Relaxed structures: Tl2Cu2ZrS4

One point defect at a time was put into Tl2Cu2ZrS4: S vacancy (3-fold site); S-on-Cu antisite. The perfect cell has 27 atoms. Its lattice was held, and the atoms relaxed.

Tl2Cu2ZrS4 (C2/m), relaxed in r2SCAN:
{"group": "C2/m", "cell": {"a": 13.857, "b": 3.782, "c": 7.695, "beta": 108.6}, "sites": [["Cu", "4i", 0.1796, 0.5, 0.985], ["S", "4i", 0.0183, 0.5, 0.78], ["S", "4i", 0.1949, 0, 0.172], ["Tl", "4i", 0.1405, 0, 0.5706], ["Zr", "2a", 0, 0, 0]]}

A neutral S vacancy (3-fold site) in Tl2Cu2ZrS4 (C2/m), 27-atom cell, relaxed in r2SCAN (doubtful: the result may have an error that comes from the set-up or the analysis):
26
Lattice="-2.4527 -3.7819 7.2934 4.4756 1.8909 7.292 -6.9283 5.6728 0.0015" pbc="T T T"
S -0.836 1.879 1.607
Tl -2.726 3.976 2.791
Tl -2.996 0.005 3.178
Tl 0.698 -0.032 4.066
Tl -6.273 1.924 4.27
S -1.725 -1.889 5.668
S -1.722 1.889 5.698
S -1.723 5.681 5.664
S 2.105 1.894 6.05
S -4.814 0.043 6.176
S -4.823 3.728 6.18
Zr -2.428 -0.061 7.225
Cu -6.931 -0.019 7.197
Cu -0.041 1.885 7.236
Cu -6.932 3.807 7.199
Zr -2.441 3.847 7.203
Zr 4.403 1.897 7.29
Cu 1.862 0.04 7.424
Cu 1.863 3.738 7.441
Cu -4.536 1.889 7.671
S -7.175 1.893 8.501
S -0.295 0.014 8.599
S -0.304 3.768 8.586
S -3.293 5.683 8.884
Tl -5.15 3.588 10.1
Tl -1.84 -0.013 11.499

A neutral S vacancy (3-fold site) in Tl2Cu2ZrS4 (C2/m), 27-atom cell, relaxed in PBEsol (doubtful: the result may have an error that comes from the set-up or the analysis):
26
Lattice="-2.3948 -3.7187 7.1755 4.4194 1.8593 7.1906 -6.8142 5.578 -0.0151" pbc="T T T"
S -0.802 1.848 1.622
Tl -2.673 3.902 2.776
Tl -2.931 0.003 3.137
Tl 0.662 -0.028 4.009
Tl -6.19 1.887 4.146
S -1.677 -1.856 5.542
S -1.677 5.583 5.54
S -1.671 1.859 5.575
S 2.091 1.864 5.935
S -4.712 0.044 6.038
S -4.719 3.664 6.035
Zr -2.369 -0.062 7.111
Cu -6.805 -0.021 7.062
Cu -0.025 1.854 7.127
Cu -6.803 3.744 7.061
Zr -2.384 3.783 7.094
Zr 4.353 1.866 7.184
Cu 1.88 0.034 7.32
Cu 1.881 3.68 7.339
Cu -4.547 1.859 7.536
S -7.013 1.862 8.377
S -0.253 0.007 8.496
S -0.262 3.709 8.486
S -3.202 5.588 8.782
Tl -5.044 3.533 9.964
Tl -1.814 -0.003 11.298

A neutral S-on-Cu antisite in Tl2Cu2ZrS4 (C2/m), 27-atom cell, spin-polarized, relaxed in r2SCAN:
27
Lattice="-2.4527 -3.7819 7.2934 4.4756 1.8909 7.292 -6.9283 5.6728 0.0015" pbc="T T T"
Tl -3.139 3.722 3.248
Tl 0.406 0.003 4.052
Tl -6.432 1.975 4.332
S -1.758 -1.841 5.675
S -1.748 1.886 5.702
S -1.76 5.63 5.655
S -4.801 -0.08 5.807
S -4.8 3.897 5.863
S 2.146 1.861 5.997
Cu -6.81 0.172 7.026
Cu -6.815 3.626 7.071
Cu 0.104 1.884 7.174
Cu 1.903 3.815 7.243
Cu 1.915 -0.029 7.317
Zr -2.635 0.061 7.298
Zr -2.612 3.727 7.315
S -0.141 -0.117 8.384
S -4.224 1.906 8.436
S -0.131 3.906 8.352
S -7.237 1.883 8.487
S -3.348 -1.864 8.822
S -3.313 5.643 8.865
S -2.293 1.881 9.144
Tl 1.353 1.9 10.381
Tl -5.563 3.861 10.538
Tl -2.017 -0.144 11.512
Zr -4.924 3.78 14.523

A neutral S-on-Cu antisite in Tl2Cu2ZrS4 (C2/m), 27-atom cell, spin-polarized, relaxed in PBEsol:
27
Lattice="-2.3948 -3.7187 7.1755 4.4194 1.8593 7.1906 -6.8142 5.578 -0.0151" pbc="T T T"
S -0.874 1.877 1.543
Tl -3.061 3.655 3.209
Tl 0.407 0.008 3.968
Tl -6.338 1.947 4.23
S -1.724 -1.8 5.546
S -1.725 5.527 5.522
S -1.704 1.852 5.567
S -4.706 -0.062 5.691
S -4.71 3.82 5.754
S 2.119 1.822 5.884
Cu -6.707 0.159 6.881
Cu -6.716 3.573 6.932
Cu 0.088 1.851 7.043
Cu 1.912 3.748 7.145
Cu 1.925 -0.028 7.234
Zr -2.571 0.066 7.187
Zr -2.548 3.659 7.198
S -0.122 -0.116 8.291
S -4.166 1.872 8.312
S -0.107 3.842 8.254
S -7.075 1.847 8.356
S -3.224 5.556 8.764
S -2.212 1.855 9.01
Tl 1.364 1.873 10.235
Tl -5.418 3.801 10.382
Tl -1.953 -0.141 11.311
Zr 2.001 -1.86 14.303
